Relaxed structures: NiCu10Al3

Hydrostatic pressure was applied to NiCu10Al3. The atoms and the lattice relaxed at each pressure.

NiCu10Al3 (P3m1), relaxed in PBEsol (VASP):
{"group": "P3m1", "cell": {"a": 2.619, "c": 28.386}, "sites": [["Al", "1a", 0, 0, 0.2509], ["Al", "1a", 0, 0, 0.6771], ["Al", "1a", 0, 0, 0.9641], ["Cu", "1a", 0, 0, 0.1075], ["Cu", "1a", 0, 0, 0.3947], ["Cu", "1a", 0, 0, 0.8207], ["Cu", "1c", "2/3", "1/3", 0.0365], ["Cu", "1c", "2/3", "1/3", 0.1786], ["Cu", "1c", "2/3", "1/3", 0.3234], ["Cu", "1c", "2/3", "1/3", 0.4656], ["Cu", "1c", "2/3", "1/3", 0.6046], ["Cu", "1c", "2/3", "1/3", 0.7495], ["Cu", "1c", "2/3", "1/3", 0.8918], ["Ni", "1a", 0, 0, 0.5349]]}

NiCu10Al3 (P3m1), at 4 GPa, relaxed in r2SCAN (VASP):
{"group": "P3m1", "cell": {"a": 2.6, "c": 28.238}, "sites": [["Al", "1a", 0, 0, 0.2508], ["Al", "1a", 0, 0, 0.6773], ["Al", "1a", 0, 0, 0.9642], ["Cu", "1a", 0, 0, 0.1075], ["Cu", "1a", 0, 0, 0.3944], ["Cu", "1a", 0, 0, 0.8208], ["Cu", "1c", "2/3", "1/3", 0.0364], ["Cu", "1c", "2/3", "1/3", 0.1787], ["Cu", "1c", "2/3", "1/3", 0.3229], ["Cu", "1c", "2/3", "1/3", 0.4655], ["Cu", "1c", "2/3", "1/3", 0.605], ["Cu", "1c", "2/3", "1/3", 0.7494], ["Cu", "1c", "2/3", "1/3", 0.8921], ["Ni", "1a", 0, 0, 0.535]]}

NiCu10Al3 (P3m1), at 4 GPa, relaxed in PBEsol (VASP):
{"group": "P3m1", "cell": {"a": 2.595, "c": 28.175}, "sites": [["Al", "1a", 0, 0, 0.2509], ["Al", "1a", 0, 0, 0.6772], ["Al", "1a", 0, 0, 0.9641], ["Cu", "1a", 0, 0, 0.1075], ["Cu", "1a", 0, 0, 0.3946], ["Cu", "1a", 0, 0, 0.8207], ["Cu", "1c", "2/3", "1/3", 0.0364], ["Cu", "1c", "2/3", "1/3", 0.1786], ["Cu", "1c", "2/3", "1/3", 0.3233], ["Cu", "1c", "2/3", "1/3", 0.4656], ["Cu", "1c", "2/3", "1/3", 0.6048], ["Cu", "1c", "2/3", "1/3", 0.7495], ["Cu", "1c", "2/3", "1/3", 0.8918], ["Ni", "1a", 0, 0, 0.5349]]}

NiCu10Al3 (P3m1), at 8 GPa, relaxed in r2SCAN (VASP):
{"group": "P3m1", "cell": {"a": 2.58, "c": 28.046}, "sites": [["Al", "1a", 0, 0, 0.2507], ["Al", "1a", 0, 0, 0.6773], ["Al", "1a", 0, 0, 0.9642], ["Cu", "1a", 0, 0, 0.1074], ["Cu", "1a", 0, 0, 0.3944], ["Cu", "1a", 0, 0, 0.8209], ["Cu", "1c", "2/3", "1/3", 0.0363], ["Cu", "1c", "2/3", "1/3", 0.1787], ["Cu", "1c", "2/3", "1/3", 0.3229], ["Cu", "1c", "2/3", "1/3", 0.4655], ["Cu", "1c", "2/3", "1/3", 0.6051], ["Cu", "1c", "2/3", "1/3", 0.7495], ["Cu", "1c", "2/3", "1/3", 0.8921], ["Ni", "1a", 0, 0, 0.5351]]}

NiCu10Al3 (P3m1), at 8 GPa, relaxed in PBEsol (VASP):
{"group": "P3m1", "cell": {"a": 2.574, "c": 27.988}, "sites": [["Al", "1a", 0, 0, 0.2508], ["Al", "1a", 0, 0, 0.6773], ["Al", "1a", 0, 0, 0.9641], ["Cu", "1a", 0, 0, 0.1075], ["Cu", "1a", 0, 0, 0.3946], ["Cu", "1a", 0, 0, 0.8208], ["Cu", "1c", "2/3", "1/3", 0.0364], ["Cu", "1c", "2/3", "1/3", 0.1786], ["Cu", "1c", "2/3", "1/3", 0.3232], ["Cu", "1c", "2/3", "1/3", 0.4655], ["Cu", "1c", "2/3", "1/3", 0.6049], ["Cu", "1c", "2/3", "1/3", 0.7495], ["Cu", "1c", "2/3", "1/3", 0.8919], ["Ni", "1a", 0, 0, 0.535]]}

NiCu10Al3 (P3m1), at 12 GPa, relaxed in r2SCAN (VASP):
{"group": "P3m1", "cell": {"a": 2.561, "c": 27.874}, "sites": [["Al", "1a", 0, 0, 0.2507], ["Al", "1a", 0, 0, 0.6774], ["Al", "1a", 0, 0, 0.9641], ["Cu", "1a", 0, 0, 0.1074], ["Cu", "1a", 0, 0, 0.3944], ["Cu", "1a", 0, 0, 0.8208], ["Cu", "1c", "2/3", "1/3", 0.0362], ["Cu", "1c", "2/3", "1/3", 0.1787], ["Cu", "1c", "2/3", "1/3", 0.3229], ["Cu", "1c", "2/3", "1/3", 0.4654], ["Cu", "1c", "2/3", "1/3", 0.6052], ["Cu", "1c", "2/3", "1/3", 0.7495], ["Cu", "1c", "2/3", "1/3", 0.8921], ["Ni", "1a", 0, 0, 0.5351]]}

NiCu10Al3 (P3m1), at 12 GPa, relaxed in PBEsol (VASP):
{"group": "P3m1", "cell": {"a": 2.555, "c": 27.817}, "sites": [["Al", "1a", 0, 0, 0.2508], ["Al", "1a", 0, 0, 0.6773], ["Al", "1a", 0, 0, 0.9642], ["Cu", "1a", 0, 0, 0.1075], ["Cu", "1a", 0, 0, 0.3945], ["Cu", "1a", 0, 0, 0.8208], ["Cu", "1c", "2/3", "1/3", 0.0364], ["Cu", "1c", "2/3", "1/3", 0.1786], ["Cu", "1c", "2/3", "1/3", 0.3231], ["Cu", "1c", "2/3", "1/3", 0.4654], ["Cu", "1c", "2/3", "1/3", 0.605], ["Cu", "1c", "2/3", "1/3", 0.7495], ["Cu", "1c", "2/3", "1/3", 0.892], ["Ni", "1a", 0, 0, 0.535]]}

NiCu10Al3 (P3m1), at 16 GPa, relaxed in r2SCAN (VASP):
{"group": "P3m1", "cell": {"a": 2.544, "c": 27.716}, "sites": [["Al", "1a", 0, 0, 0.2507], ["Al", "1a", 0, 0, 0.6774], ["Al", "1a", 0, 0, 0.9641], ["Cu", "1a", 0, 0, 0.1074], ["Cu", "1a", 0, 0, 0.3944], ["Cu", "1a", 0, 0, 0.8208], ["Cu", "1c", "2/3", "1/3", 0.0362], ["Cu", "1c", "2/3", "1/3", 0.1787], ["Cu", "1c", "2/3", "1/3", 0.3229], ["Cu", "1c", "2/3", "1/3", 0.4654], ["Cu", "1c", "2/3", "1/3", 0.6053], ["Cu", "1c", "2/3", "1/3", 0.7494], ["Cu", "1c", "2/3", "1/3", 0.8921], ["Ni", "1a", 0, 0, 0.5351]]}

NiCu10Al3 (P3m1), at 16 GPa, relaxed in PBEsol (VASP):
{"group": "P3m1", "cell": {"a": 2.538, "c": 27.661}, "sites": [["Al", "1a", 0, 0, 0.2508], ["Al", "1a", 0, 0, 0.6774], ["Al", "1a", 0, 0, 0.9642], ["Cu", "1a", 0, 0, 0.1075], ["Cu", "1a", 0, 0, 0.3944], ["Cu", "1a", 0, 0, 0.8208], ["Cu", "1c", "2/3", "1/3", 0.0363], ["Cu", "1c", "2/3", "1/3", 0.1786], ["Cu", "1c", "2/3", "1/3", 0.323], ["Cu", "1c", "2/3", "1/3", 0.4654], ["Cu", "1c", "2/3", "1/3", 0.6051], ["Cu", "1c", "2/3", "1/3", 0.7495], ["Cu", "1c", "2/3", "1/3", 0.892], ["Ni", "1a", 0, 0, 0.535]]}
